Trigonal TaV2Si3C6 from first principles

TaV2Si3C6 was derived from TaTi2Si3C6 (P3m1; itself made from SiC by substitution) by replacing Ti by V.

How was it computed?
Structure relaxed by PBEsol in the program Quantum ESPRESSO. Also run on that structure: r2SCAN (VASP). Relaxed separately: the machine-learned potential PET-MAD-S 1.6.

Computing times, on virtual CPUs of a shared server
Method | k-points | One run
PBEsol (Quantum ESPRESSO) | 12×12×2 | 90 s on 8 CPUs
r2SCAN (VASP) | 12×12×2 | not given
PET-MAD-S 1.6 | n/a | under 1 s on 1 CPU
One run is the wall time to compute the 12-atom cell from scratch, at fixed geometry with those k-points, plus any analysis of its bands, orbitals and charges, which differs between methods.

The density of states is a broadened average over interpolated bands, and can be 20% or more from the value at the Fermi level itself. The formation energy's elemental references include diamond-cubic C.

Where are the atoms?
The crystal is trigonal (P3m1). Its primitive cell in extended XYZ format, in Å:
12
Lattice="3.1429 0 0 -1.5714 -2.7218 0 0 0 -15.679" pbc="T T T"
C 0 0 -15.549
C 1.571 -0.907 -13.046
C 0 -1.815 -10.565
C 0 0 -7.965
C 1.571 -0.907 -5.382
C 0 -1.815 -2.352
Si 0 0 -13.643
Si 1.571 -0.907 -11.131
Si 0 -1.815 -0.468
V 0 -1.815 -8.566
V 0 0 -5.999
Ta 1.571 -0.907 -3.327

What does the calculation predict?
Property | PBEsol | PET-MAD-S 1.6 | r2SCAN
Formation energy (eV/atom) | −0.026 | −0.149 | n/a
Volume per atom (Å³) | 11.18 | 11.33 | n/a
Bulk modulus (GPa) | n/a | 210 | n/a
Density of states within 0.4 eV of E_F (states/eV per atom) | 0.33 | n/a | 0.29

It has no band gap in PBEsol, and the states at the Fermi level are mainly V d.

What is known of its stability?
At 0 K, PET-MAD-S 1.6 finds no imaginary vibration in a supercell of 48 atoms.